Relaxed structures: MoB

In MoB, one Mo atom in 14 was replaced by Co, Pt or Au. All runs used one cell of 28 atoms, in which the atoms and the lattice relaxed.

MoB (C2/c), relaxed in r2SCAN:
{"group": "C2/c", "cell": {"a": 3.147, "b": 8.489, "c": 3.084, "beta": 90.03}, "sites": [["B", "4e", 0, 0.4401, 0.75], ["Mo", "4e", 0, 0.1446, 0.75]]}

MoB (C2/c), relaxed in PBEsol:
{"group": "C2/c", "cell": {"a": 3.133, "b": 8.455, "c": 3.069, "beta": 90.02}, "sites": [["B", "4e", 0, 0.4399, 0.75], ["Mo", "4e", 0, 0.1448, 0.75]]}

MoB (C2/c), relaxed in HSE06:
{"group": "C2/c", "cell": {"a": 3.13, "b": 8.432, "c": 3.075, "beta": 90.03}, "sites": [["B", "4e", 0, 0.4396, 0.75], ["Mo", "4e", 0, 0.1444, 0.75]]}

MoB (C2/c), relaxed in HSE03:
{"group": "C2/c", "cell": {"a": 3.133, "b": 8.439, "c": 3.075, "beta": 90.03}, "sites": [["B", "4e", 0, 0.4397, 0.75], ["Mo", "4e", 0, 0.1445, 0.75]]}

Co substituting for Mo in MoB (C2/c), 1 in 14, relaxed in r2SCAN:
28
Lattice="6.2797 0 3.0646 4.7119 -4.2217 -3.0689 4.7119 4.2217 -3.0689" pbc="T T T"
Mo 9.432 -1.225 -3.855
Mo 6.28 -1.216 -3.844
B 7.823 0.532 -3.815
B 10.991 0.503 -3.846
Mo 4.698 -2.995 -2.315
Mo 7.866 -2.995 -2.291
B 4.726 -0.477 -2.288
B 7.838 -0.477 -2.317
B 10.998 -0.501 -2.302
B 14.12 -0.513 -2.309
Co 6.282 1.024 -2.303
Mo 9.447 1.219 -2.312
Mo 12.564 1.233 -2.311
B 6.282 3.717 -2.303
B 9.422 -3.731 -0.77
Mo 3.132 -1.225 -0.751
Mo 6.284 -1.216 -0.761
Mo 9.422 -1.196 -0.77
B 1.572 0.503 -0.759
B 4.74 0.532 -0.79
B 7.813 0.542 -0.809
Mo 7.836 2.99 -0.791
B 11.03 0.542 -0.732
Mo 11.008 2.99 -0.75
B 4.724 -0.513 0.769
B 7.845 -0.501 0.761
Mo 6.279 1.233 0.77
Mo 9.396 1.219 0.771

Co substituting for Mo in MoB (C2/c), 1 in 14, relaxed in PBEsol:
28
Lattice="6.2497 0 3.0525 4.6891 -4.2038 -3.0562 4.6891 4.2038 -3.0562" pbc="T T T"
Mo 6.249 -1.212 -3.825
Mo 9.386 -1.22 -3.838
B 7.785 0.533 -3.8
B 10.938 0.503 -3.831
Mo 4.674 -2.981 -2.306
Mo 7.829 -2.981 -2.28
B 4.702 -0.479 -2.279
B 7.801 -0.479 -2.307
B 10.946 -0.502 -2.292
B 14.051 -0.513 -2.299
Co 6.252 1.034 -2.293
Mo 9.402 1.216 -2.299
Mo 12.503 1.227 -2.303
B 6.252 3.701 -2.293
B 9.376 -3.715 -0.767
Mo 6.254 -1.212 -0.761
Mo 9.376 -1.193 -0.767
B 1.565 0.503 -0.755
B 4.718 0.533 -0.786
B 7.775 0.541 -0.804
Mo 7.798 2.974 -0.789
Mo 3.117 -1.22 -0.748
B 10.977 0.541 -0.73
Mo 10.955 2.974 -0.745
B 4.701 -0.513 0.765
B 7.807 -0.502 0.758
Mo 6.25 1.227 0.769
Mo 9.351 1.216 0.766

Co substituting for Mo in MoB (C2/c), 1 in 14, relaxed in HSE06:
28
Lattice="6.2486 0 3.0557 4.6901 -4.1885 -3.0632 4.6901 4.1885 -3.0632" pbc="T T T"
Mo 9.392 -1.221 -3.85
Mo 6.253 -1.206 -3.838
B 7.784 0.537 -3.805
B 10.94 0.501 -3.844
Mo 4.676 -2.972 -2.312
Mo 7.828 -2.972 -2.286
B 4.706 -0.47 -2.283
B 7.799 -0.47 -2.315
B 10.95 -0.503 -2.301
B 14.054 -0.516 -2.309
Co 6.252 1.031 -2.299
Mo 9.41 1.205 -2.315
Mo 12.511 1.224 -2.324
B 6.252 3.677 -2.299
B 9.377 -3.7 -0.771
Mo 6.251 -1.206 -0.76
Mo 9.377 -1.183 -0.771
B 1.565 0.501 -0.755
B 4.721 0.537 -0.793
B 7.769 0.549 -0.813
Mo 7.798 2.961 -0.795
Mo 3.112 -1.221 -0.748
B 10.984 0.549 -0.73
Mo 10.955 2.961 -0.748
B 4.699 -0.516 0.767
B 7.803 -0.503 0.758
Mo 6.242 1.224 0.781
Mo 9.343 1.205 0.772

Pt substituting for Mo in MoB (C2/c), 1 in 14, relaxed in r2SCAN:
28
Lattice="6.3241 0 3.0802 4.7422 -4.249 -3.0784 4.7422 4.249 -3.0784" pbc="T T T"
Mo 6.322 -1.232 -3.864
Mo 9.486 -1.211 -3.858
B 7.923 0.509 -3.862
B 11.068 0.51 -3.854
Mo 4.727 -3.014 -2.331
Mo 7.92 -3.014 -2.286
B 4.711 -0.542 -2.296
B 7.935 -0.542 -2.32
B 11.078 -0.508 -2.312
B 14.215 -0.512 -2.316
Pt 6.323 1.169 -2.308
Mo 9.529 1.22 -2.312
Mo 12.646 1.238 -2.324
B 6.323 3.798 -2.308
B 9.485 -3.749 -0.768
Mo 3.16 -1.211 -0.759
Mo 6.324 -1.232 -0.753
Mo 9.485 -1.216 -0.768
B 1.578 0.51 -0.763
B 4.724 0.509 -0.755
B 7.912 0.507 -0.769
B 11.058 0.507 -0.767
Mo 7.91 3.034 -0.774
Mo 11.061 3.034 -0.762
B 4.756 -0.512 0.78
B 7.893 -0.508 0.776
Mo 6.324 1.238 0.788
Mo 9.442 1.22 0.775

Pt substituting for Mo in MoB (C2/c), 1 in 14, relaxed in PBEsol:
28
Lattice="6.2954 0 3.0687 4.7206 -4.2281 -3.0666 4.7206 4.2281 -3.0666" pbc="T T T"
Mo 6.294 -1.227 -3.847
Mo 9.442 -1.206 -3.842
B 7.885 0.512 -3.846
B 11.017 0.509 -3.84
Mo 4.705 -2.997 -2.324
Mo 7.884 -2.997 -2.275
B 4.691 -0.541 -2.289
B 7.898 -0.541 -2.31
B 11.028 -0.51 -2.303
B 14.151 -0.512 -2.306
Pt 6.294 1.172 -2.299
Mo 9.486 1.215 -2.3
Mo 12.588 1.232 -2.319
B 6.294 3.774 -2.299
B 9.442 -3.73 -0.765
Mo 3.147 -1.206 -0.757
Mo 6.294 -1.227 -0.752
Mo 9.442 -1.211 -0.765
B 1.572 0.509 -0.758
B 4.704 0.512 -0.753
B 7.874 0.508 -0.767
B 11.011 0.508 -0.763
Mo 7.874 3.015 -0.772
Mo 11.011 3.015 -0.758
B 4.734 -0.512 0.776
B 7.856 -0.51 0.773
Mo 6.296 1.232 0.789
Mo 9.398 1.215 0.77

Pt substituting for Mo in MoB (C2/c), 1 in 14, relaxed in HSE06:
28
Lattice="6.2917 0 3.0709 4.7184 -4.221 -3.0702 4.7184 4.221 -3.0702" pbc="T T T"
Mo 6.291 -1.226 -3.86
B 7.884 0.51 -3.854
Mo 9.439 -1.205 -3.846
B 11.013 0.508 -3.846
Mo 4.705 -2.994 -2.325
Mo 7.878 -2.994 -2.28
B 4.685 -0.542 -2.289
B 7.897 -0.542 -2.316
B 11.024 -0.506 -2.307
B 14.144 -0.512 -2.313
Pt 6.291 1.154 -2.302
Mo 9.485 1.212 -2.312
Mo 12.585 1.234 -2.326
B 6.291 3.765 -2.302
B 9.437 -3.719 -0.767
Mo 3.143 -1.205 -0.759
Mo 9.437 -1.206 -0.767
B 1.57 0.508 -0.759
B 4.699 0.51 -0.751
B 7.871 0.51 -0.767
B 11.003 0.51 -0.768
Mo 7.871 3.013 -0.772
Mo 11.003 3.013 -0.762
Mo 6.292 -1.226 -0.745
B 4.731 -0.512 0.779
B 7.85 -0.506 0.773
Mo 6.289 1.234 0.792
Mo 9.389 1.212 0.778

Au substituting for Mo in MoB (C2/c), 1 in 14, relaxed in r2SCAN:
28
Lattice="6.3549 0 3.0832 4.765 -4.2549 -3.0808 4.765 4.2549 -3.0808" pbc="T T T"
B 7.977 0.505 -3.876
B 11.118 0.498 -3.854
Mo 6.353 -1.223 -3.849
Mo 9.516 -1.209 -3.84
Mo 4.748 -3.026 -2.345
Mo 7.959 -3.026 -2.275
B 4.73 -0.539 -2.305
B 7.978 -0.539 -2.315
B 11.131 -0.521 -2.313
B 14.285 -0.523 -2.312
Mo 9.568 1.209 -2.309
Mo 12.703 1.23 -2.332
Au 6.354 1.312 -2.31
B 6.354 3.823 -2.31
B 9.531 -3.762 -0.768
Mo 3.191 -1.209 -0.78
Mo 6.355 -1.223 -0.771
Mo 9.531 -1.236 -0.768
B 1.59 0.498 -0.766
B 7.968 0.487 -0.764
B 11.094 0.487 -0.773
Mo 7.971 3.043 -0.756
Mo 11.092 3.043 -0.781
B 4.73 0.505 -0.744
B 4.778 -0.523 0.775
B 7.931 -0.521 0.776
Mo 6.359 1.23 0.795
Mo 9.494 1.209 0.772

Au substituting for Mo in MoB (C2/c), 1 in 14, relaxed in PBEsol:
28
Lattice="6.3248 0 3.071 4.7423 -4.2342 -3.0683 4.7423 4.2342 -3.0683" pbc="T T T"
B 7.937 0.509 -3.859
Mo 6.324 -1.22 -3.835
Mo 9.471 -1.205 -3.825
B 11.065 0.499 -3.839
Mo 4.726 -3.009 -2.336
Mo 7.921 -3.009 -2.266
B 4.708 -0.541 -2.296
B 7.939 -0.541 -2.305
B 11.079 -0.521 -2.304
B 14.218 -0.522 -2.302
Mo 9.525 1.205 -2.297
Mo 12.643 1.225 -2.326
Au 6.323 1.301 -2.301
B 6.323 3.799 -2.301
B 9.486 -3.741 -0.765
Mo 3.176 -1.205 -0.776
Mo 6.323 -1.22 -0.766
Mo 9.486 -1.229 -0.765
B 1.582 0.499 -0.762
B 7.926 0.49 -0.762
B 11.045 0.49 -0.768
Mo 7.931 3.025 -0.755
Mo 11.041 3.025 -0.775
B 4.71 0.509 -0.742
B 4.754 -0.522 0.772
B 7.893 -0.521 0.774
Mo 6.329 1.225 0.795
Mo 9.447 1.205 0.767

Au substituting for Mo in MoB (C2/c), 1 in 14, relaxed in HSE06:
28
Lattice="6.319 0 3.0753 4.738 -4.2287 -3.0726 4.738 4.2287 -3.0726" pbc="T T T"
B 7.934 0.508 -3.871
Mo 6.315 -1.218 -3.843
Mo 9.461 -1.202 -3.824
B 11.053 0.495 -3.845
Mo 4.722 -3.009 -2.342
Mo 7.914 -3.009 -2.265
B 4.701 -0.539 -2.298
B 7.935 -0.539 -2.309
B 11.07 -0.518 -2.308
B 14.205 -0.524 -2.307
Mo 9.513 1.201 -2.304
Mo 12.632 1.226 -2.335
Au 6.318 1.303 -2.304
B 6.318 3.793 -2.304
B 9.477 -3.736 -0.766
Mo 3.174 -1.202 -0.783
Mo 6.32 -1.218 -0.765
Mo 9.477 -1.227 -0.766
B 1.582 0.495 -0.763
B 7.922 0.49 -0.76
B 11.032 0.49 -0.773
Mo 11.027 3.024 -0.783
B 4.701 0.508 -0.737
Mo 7.928 3.024 -0.749
B 4.75 -0.524 0.774
B 7.884 -0.518 0.776
Mo 6.322 1.226 0.802
Mo 9.441 1.201 0.772

Au substituting for Mo in MoB (C2/c), 1 in 14, relaxed in HSE03:
28
Lattice="6.3248 0 3.0757 4.7424 -4.2313 -3.0733 4.7424 4.2313 -3.0733" pbc="T T T"
B 7.942 0.506 -3.871
Mo 6.322 -1.218 -3.843
Mo 9.47 -1.202 -3.827
B 11.064 0.496 -3.845
Mo 4.726 -3.01 -2.341
Mo 7.921 -3.01 -2.267
B 4.705 -0.54 -2.299
B 7.942 -0.54 -2.309
B 11.08 -0.519 -2.308
B 14.218 -0.523 -2.307
Mo 9.523 1.202 -2.305
Mo 12.644 1.226 -2.332
Au 6.324 1.304 -2.304
B 6.324 3.798 -2.304
B 9.486 -3.738 -0.766
Mo 3.177 -1.202 -0.782
Mo 6.326 -1.218 -0.766
Mo 9.486 -1.229 -0.766
B 1.583 0.496 -0.764
B 7.931 0.488 -0.76
B 11.041 0.488 -0.773
Mo 7.935 3.026 -0.751
Mo 11.037 3.026 -0.782
B 4.706 0.506 -0.738
B 4.754 -0.523 0.775
B 7.892 -0.519 0.775
Mo 6.328 1.226 0.8
Mo 9.449 1.202 0.772
